Relaxed structures: TaTi2SiC4

In TaTi2SiC4, one C atom in 16 (next to 3 Si and 1 Ta) was replaced by B, N or Ge. All runs used one cell of 32 atoms, in which the atoms and the lattice relaxed.

TaTi2SiC4 (P3m1), relaxed in HSE12s:
{"group": "P3m1", "cell": {"a": 3.27, "c": 10.817}, "sites": [["C", "1a", 0, 0, 0.2636], ["C", "1b", "1/3", "2/3", 0.493], ["C", "1b", "1/3", "2/3", 0.9998], ["C", "1c", "2/3", "1/3", 0.7427], ["Si", "1b", "1/3", "2/3", 0.3194], ["Ta", "1a", 0, 0, 0.0673], ["Ti", "1b", "1/3", "2/3", 0.8047], ["Ti", "1c", "2/3", "1/3", 0.5575]]}

B substituting for C (next to 3 Si and 1 Ta) in TaTi2SiC4 (P3m1), 1 in 16, relaxed in r2SCAN:
{"group": "P3m1", "cell": {"a": 6.641, "c": 10.743}, "sites": [["B", "1a", 0, 0, 0.7392], ["C", "1b", "1/3", "2/3", 0.2554], ["C", "1c", "2/3", "1/3", 0.5063], ["C", "1c", "2/3", "1/3", 0.9967], ["C", "3d", 0.0027, 0.5014, 0.7359], ["C", "3d", 0.1671, 0.3342, 0.5036], ["C", "3d", 0.1693, 0.3386, 0.9998], ["C", "3d", 0.3345, 0.1673, 0.2557], ["Si", "1c", "2/3", "1/3", 0.6806], ["Si", "3d", 0.1691, 0.3381, 0.6812], ["Ta", "1a", 0, 0, 0.942], ["Ta", "3d", 0.001, 0.5005, 0.9317], ["Ti", "1b", "1/3", "2/3", 0.4431], ["Ti", "1c", "2/3", "1/3", 0.196], ["Ti", "3d", 0.1668, 0.3335, 0.198], ["Ti", "3d", 0.333, 0.1665, 0.4437]]}

B substituting for C (next to 3 Si and 1 Ta) in TaTi2SiC4 (P3m1), 1 in 16, relaxed in PBEsol:
{"group": "P3m1", "cell": {"a": 6.614, "c": 10.663}, "sites": [["B", "1a", 0, 0, 0.7386], ["C", "1b", "1/3", "2/3", 0.2549], ["C", "1c", "2/3", "1/3", 0.5049], ["C", "1c", "2/3", "1/3", 0.9978], ["C", "3d", 0.0023, 0.5011, 0.7359], ["C", "3d", 0.1671, 0.3341, 0.5023], ["C", "3d", 0.1692, 0.3383, 0.0007], ["C", "3d", 0.3346, 0.1673, 0.2553], ["Si", "1c", "2/3", "1/3", 0.6811], ["Si", "3d", 0.1695, 0.3391, 0.6815], ["Ta", "1a", 0, 0, 0.9423], ["Ta", "3d", 0.0009, 0.5004, 0.9324], ["Ti", "1b", "1/3", "2/3", 0.4425], ["Ti", "1c", "2/3", "1/3", 0.1964], ["Ti", "3d", 0.1667, 0.3334, 0.1986], ["Ti", "3d", 0.3331, 0.1665, 0.4431]]}

B substituting for C (next to 3 Si and 1 Ta) in TaTi2SiC4 (P3m1), 1 in 16, relaxed in r2SCAN+rVV10:
{"group": "P3m1", "cell": {"a": 6.631, "c": 10.721}, "sites": [["B", "1a", 0, 0, 0.7392], ["C", "1b", "1/3", "2/3", 0.2553], ["C", "1c", "2/3", "1/3", 0.5062], ["C", "1c", "2/3", "1/3", 0.9969], ["C", "3d", 0.0027, 0.5013, 0.7358], ["C", "3d", 0.1671, 0.3342, 0.5034], ["C", "3d", 0.1693, 0.3386, 0], ["C", "3d", 0.3346, 0.1673, 0.2556], ["Si", "1c", "2/3", "1/3", 0.6807], ["Si", "3d", 0.1691, 0.3382, 0.6812], ["Ta", "1a", 0, 0, 0.9421], ["Ta", "3d", 0.001, 0.5005, 0.9318], ["Ti", "1b", "1/3", "2/3", 0.443], ["Ti", "1c", "2/3", "1/3", 0.1959], ["Ti", "3d", 0.1668, 0.3335, 0.198], ["Ti", "3d", 0.333, 0.1665, 0.4436]]}

B substituting for C (next to 3 Si and 1 Ta) in TaTi2SiC4 (P3m1), 1 in 16, relaxed in HSE12s:
{"group": "P3m1", "cell": {"a": 6.617, "c": 10.674}, "sites": [["B", "1a", 0, 0, 0.7393], ["C", "1b", "1/3", "2/3", 0.2556], ["C", "1c", "2/3", "1/3", 0.5051], ["C", "1c", "2/3", "1/3", 0.9972], ["C", "3d", 0.0029, 0.5014, 0.7353], ["C", "3d", 0.167, 0.3341, 0.5019], ["C", "3d", 0.1695, 0.339, 0.0008], ["C", "3d", 0.3346, 0.1673, 0.2556], ["Si", "1c", "2/3", "1/3", 0.6805], ["Si", "3d", 0.1691, 0.3382, 0.6809], ["Ta", "1a", 0, 0, 0.9434], ["Ta", "3d", 0.0012, 0.5006, 0.9318], ["Ti", "1b", "1/3", "2/3", 0.4432], ["Ti", "1c", "2/3", "1/3", 0.1966], ["Ti", "3d", 0.1669, 0.3338, 0.1989], ["Ti", "3d", 0.333, 0.1665, 0.4438]]}

B substituting for C (next to 3 Si and 1 Ta) in TaTi2SiC4 (P3m1), 1 in 16, relaxed in HSE06:
{"group": "P3m1", "cell": {"a": 6.626, "c": 10.691}, "sites": [["B", "1a", 0, 0, 0.7394], ["C", "1b", "1/3", "2/3", 0.2555], ["C", "1c", "2/3", "1/3", 0.5051], ["C", "1c", "2/3", "1/3", 0.9973], ["C", "3d", 0.0027, 0.5014, 0.7354], ["C", "3d", 0.167, 0.3341, 0.502], ["C", "3d", 0.1694, 0.3389, 0.0007], ["C", "3d", 0.3346, 0.1673, 0.2554], ["Si", "1c", "2/3", "1/3", 0.6807], ["Si", "3d", 0.169, 0.3379, 0.6811], ["Ta", "1a", 0, 0, 0.9431], ["Ta", "3d", 0.0011, 0.5006, 0.9319], ["Ti", "1b", "1/3", "2/3", 0.4432], ["Ti", "1c", "2/3", "1/3", 0.1966], ["Ti", "3d", 0.1669, 0.3338, 0.1989], ["Ti", "3d", 0.333, 0.1665, 0.4436]]}

N substituting for C (next to 3 Si and 1 Ta) in TaTi2SiC4 (P3m1), 1 in 16, relaxed in r2SCAN:
{"group": "P3m1", "cell": {"a": 6.526, "c": 10.958}, "sites": [["C", "1b", "1/3", "2/3", 0.2585], ["C", "1c", "2/3", "1/3", 0.0019], ["C", "1c", "2/3", "1/3", 0.5086], ["C", "3d", 0.1648, 0.3295, 0.0005], ["C", "3d", 0.1665, 0.3329, 0.5103], ["C", "3d", 0.3328, 0.1664, 0.259], ["C", "3d", 0.5007, 0.0013, 0.7368], ["N", "1a", 0, 0, 0.7335], ["Si", "1c", "2/3", "1/3", 0.6797], ["Si", "3d", 0.17, 0.3399, 0.6785], ["Ta", "1a", 0, 0, 0.9291], ["Ta", "3d", 0.5, 0.0001, 0.9341], ["Ti", "1b", "1/3", "2/3", 0.4409], ["Ti", "1c", "2/3", "1/3", 0.1942], ["Ti", "3d", 0.1663, 0.3325, 0.1931], ["Ti", "3d", 0.3338, 0.1669, 0.4415]]}

N substituting for C (next to 3 Si and 1 Ta) in TaTi2SiC4 (P3m1), 1 in 16, relaxed in PBEsol:
{"group": "P3m1", "cell": {"a": 6.493, "c": 10.906}, "sites": [["C", "1b", "1/3", "2/3", 0.258], ["C", "1c", "2/3", "1/3", 0.0026], ["C", "1c", "2/3", "1/3", 0.508], ["C", "3d", 0.1645, 0.3291, 0.0014], ["C", "3d", 0.1665, 0.333, 0.5096], ["C", "3d", 0.3328, 0.1664, 0.2585], ["C", "3d", 0.5007, 0.0015, 0.7374], ["N", "1a", 0, 0, 0.7336], ["Si", "1c", "2/3", "1/3", 0.6802], ["Si", "3d", 0.1698, 0.3397, 0.6789], ["Ta", "1a", 0, 0, 0.9285], ["Ta", "3d", 0.0001, 0.5, 0.9342], ["Ti", "1b", "1/3", "2/3", 0.4403], ["Ti", "1c", "2/3", "1/3", 0.1943], ["Ti", "3d", 0.1663, 0.3326, 0.1933], ["Ti", "3d", 0.3338, 0.1669, 0.4409]]}

N substituting for C (next to 3 Si and 1 Ta) in TaTi2SiC4 (P3m1), 1 in 16, relaxed in r2SCAN+rVV10:
{"group": "P3m1", "cell": {"a": 6.514, "c": 10.943}, "sites": [["C", "1b", "1/3", "2/3", 0.2584], ["C", "1c", "2/3", "1/3", 0.0022], ["C", "1c", "2/3", "1/3", 0.5086], ["C", "3d", 0.1647, 0.3295, 0.0008], ["C", "3d", 0.1665, 0.3329, 0.5103], ["C", "3d", 0.3328, 0.1664, 0.2589], ["C", "3d", 0.5007, 0.0014, 0.7369], ["N", "1a", 0, 0, 0.7334], ["Si", "1c", "2/3", "1/3", 0.6798], ["Si", "3d", 0.1699, 0.3397, 0.6786], ["Ta", "1a", 0, 0, 0.929], ["Ta", "3d", 0.5001, 0.0001, 0.9341], ["Ti", "1b", "1/3", "2/3", 0.4408], ["Ti", "1c", "2/3", "1/3", 0.1941], ["Ti", "3d", 0.1663, 0.3326, 0.193], ["Ti", "3d", 0.3338, 0.1669, 0.4414]]}

N substituting for C (next to 3 Si and 1 Ta) in TaTi2SiC4 (P3m1), 1 in 16, relaxed in HSE12s:
{"group": "P3m1", "cell": {"a": 6.496, "c": 10.901}, "sites": [["C", "1b", "1/3", "2/3", 0.2586], ["C", "1c", "2/3", "1/3", 0.0029], ["C", "1c", "2/3", "1/3", 0.5077], ["C", "3d", 0.1647, 0.3293, 0.0013], ["C", "3d", 0.1664, 0.3328, 0.5097], ["C", "3d", 0.3327, 0.1664, 0.259], ["C", "3d", 0.5007, 0.0014, 0.7364], ["N", "1a", 0, 0, 0.7327], ["Si", "1c", "2/3", "1/3", 0.6797], ["Si", "3d", 0.1696, 0.3392, 0.6785], ["Ta", "1a", 0, 0, 0.929], ["Ta", "3d", 0.5001, 0.0001, 0.9344], ["Ti", "1b", "1/3", "2/3", 0.4409], ["Ti", "1c", "2/3", "1/3", 0.1945], ["Ti", "3d", 0.1662, 0.3325, 0.1934], ["Ti", "3d", 0.3339, 0.1669, 0.4413]]}

N substituting for C (next to 3 Si and 1 Ta) in TaTi2SiC4 (P3m1), 1 in 16, relaxed in HSE06:
{"group": "P3m1", "cell": {"a": 6.505, "c": 10.924}, "sites": [["C", "1b", "1/3", "2/3", 0.2585], ["C", "1c", "2/3", "1/3", 0.0029], ["C", "1c", "2/3", "1/3", 0.5078], ["C", "3d", 0.1647, 0.3293, 0.0013], ["C", "3d", 0.1664, 0.3329, 0.5097], ["C", "3d", 0.3327, 0.1664, 0.259], ["C", "3d", 0.5007, 0.0014, 0.7366], ["N", "1a", 0, 0, 0.7329], ["Si", "1c", "2/3", "1/3", 0.6798], ["Si", "3d", 0.1698, 0.3395, 0.6786], ["Ta", "1a", 0, 0, 0.9291], ["Ta", "3d", 0.5, 0.0001, 0.9344], ["Ti", "1b", "1/3", "2/3", 0.4406], ["Ti", "1c", "2/3", "1/3", 0.1943], ["Ti", "3d", 0.1662, 0.3325, 0.1932], ["Ti", "3d", 0.3339, 0.1669, 0.4412]]}

Ge substituting for C (next to 3 Si and 1 Ta) in TaTi2SiC4 (P3m1), 1 in 16, relaxed in r2SCAN:
{"group": "P3m1", "cell": {"a": 6.691, "c": 10.876}, "sites": [["C", "1b", "1/3", "2/3", 0.2569], ["C", "1c", "2/3", "1/3", 0.506], ["C", "1c", "2/3", "1/3", 0.9954], ["C", "3d", 0.0066, 0.5033, 0.7336], ["C", "3d", 0.1675, 0.335, 0.4975], ["C", "3d", 0.1745, 0.349, 0.0058], ["C", "3d", 0.3367, 0.1684, 0.2561], ["Ge", "1a", 0, 0, 0.7494], ["Si", "1c", "2/3", "1/3", 0.6775], ["Si", "3d", 0.1842, 0.3683, 0.6696], ["Ta", "1a", 0, 0, 0.9794], ["Ta", "3d", 0.0025, 0.5013, 0.9314], ["Ti", "1b", "1/3", "2/3", 0.4389], ["Ti", "1c", "2/3", "1/3", 0.1929], ["Ti", "3d", 0.1675, 0.335, 0.202], ["Ti", "3d", 0.3353, 0.1677, 0.4411]]}

Ge substituting for C (next to 3 Si and 1 Ta) in TaTi2SiC4 (P3m1), 1 in 16, relaxed in PBEsol:
{"group": "P3m1", "cell": {"a": 6.662, "c": 10.791}, "sites": [["C", "1b", "1/3", "2/3", 0.2572], ["C", "1c", "2/3", "1/3", 0.5046], ["C", "1c", "2/3", "1/3", 0.9969], ["C", "3d", 0.0051, 0.5025, 0.7338], ["C", "3d", 0.1669, 0.3337, 0.4953], ["C", "3d", 0.1752, 0.3505, 0.0072], ["C", "3d", 0.3366, 0.1683, 0.2551], ["Ge", "1a", 0, 0, 0.7517], ["Si", "1c", "2/3", "1/3", 0.678], ["Si", "3d", 0.1854, 0.3707, 0.6682], ["Ta", "1a", 0, 0, 0.9828], ["Ta", "3d", 0.002, 0.501, 0.9319], ["Ti", "1b", "1/3", "2/3", 0.4392], ["Ti", "1c", "2/3", "1/3", 0.1931], ["Ti", "3d", 0.1678, 0.3355, 0.2033], ["Ti", "3d", 0.336, 0.168, 0.44]]}

Ge substituting for C (next to 3 Si and 1 Ta) in TaTi2SiC4 (P3m1), 1 in 16, relaxed in r2SCAN+rVV10:
{"group": "P3m1", "cell": {"a": 6.68, "c": 10.853}, "sites": [["C", "1b", "1/3", "2/3", 0.2569], ["C", "1c", "2/3", "1/3", 0.5058], ["C", "1c", "2/3", "1/3", 0.9957], ["C", "3d", 0.0063, 0.5032, 0.7336], ["C", "3d", 0.1674, 0.3348, 0.4973], ["C", "3d", 0.1746, 0.3493, 0.0061], ["C", "3d", 0.3367, 0.1683, 0.2559], ["Ge", "1a", 0, 0, 0.7498], ["Si", "1c", "2/3", "1/3", 0.6777], ["Si", "3d", 0.1842, 0.3684, 0.6695], ["Ta", "1a", 0, 0, 0.9797], ["Ta", "3d", 0.0024, 0.5012, 0.9315], ["Ti", "1b", "1/3", "2/3", 0.4389], ["Ti", "1c", "2/3", "1/3", 0.1928], ["Ti", "3d", 0.1676, 0.3351, 0.202], ["Ti", "3d", 0.3354, 0.1677, 0.4409]]}

Ge substituting for C (next to 3 Si and 1 Ta) in TaTi2SiC4 (P3m1), 1 in 16, relaxed in HSE12s:
{"group": "P3m1", "cell": {"a": 6.665, "c": 10.815}, "sites": [["C", "1b", "1/3", "2/3", 0.2574], ["C", "1c", "2/3", "1/3", 0.5048], ["C", "1c", "2/3", "1/3", 0.9961], ["C", "3d", 0.0063, 0.5031, 0.7332], ["C", "3d", 0.1676, 0.3353, 0.4963], ["C", "3d", 0.1743, 0.3485, 0.0069], ["C", "3d", 0.3365, 0.1682, 0.2561], ["Ge", "1a", 0, 0, 0.7479], ["Si", "1c", "2/3", "1/3", 0.6774], ["Si", "3d", 0.1845, 0.3689, 0.6696], ["Ta", "1a", 0, 0, 0.9796], ["Ta", "3d", 0.0026, 0.5013, 0.9318], ["Ti", "1b", "1/3", "2/3", 0.439], ["Ti", "1c", "2/3", "1/3", 0.1933], ["Ti", "3d", 0.168, 0.336, 0.2026], ["Ti", "3d", 0.3351, 0.1675, 0.4411]]}

Ge substituting for C (next to 3 Si and 1 Ta) in TaTi2SiC4 (P3m1), 1 in 16, relaxed in HSE06:
{"group": "P3m1", "cell": {"a": 6.674, "c": 10.83}, "sites": [["C", "1b", "1/3", "2/3", 0.2572], ["C", "1c", "2/3", "1/3", 0.5049], ["C", "1c", "2/3", "1/3", 0.9961], ["C", "3d", 0.0061, 0.503, 0.7334], ["C", "3d", 0.1676, 0.3351, 0.4962], ["C", "3d", 0.1744, 0.3487, 0.0068], ["C", "3d", 0.3365, 0.1683, 0.2559], ["Ge", "1a", 0, 0, 0.7484], ["Si", "1c", "2/3", "1/3", 0.6777], ["Si", "3d", 0.1844, 0.3688, 0.6697], ["Ta", "1a", 0, 0, 0.9799], ["Ta", "3d", 0.0025, 0.5013, 0.9318], ["Ti", "1b", "1/3", "2/3", 0.4389], ["Ti", "1c", "2/3", "1/3", 0.1932], ["Ti", "3d", 0.1679, 0.3359, 0.2026], ["Ti", "3d", 0.3352, 0.1676, 0.4409]]}
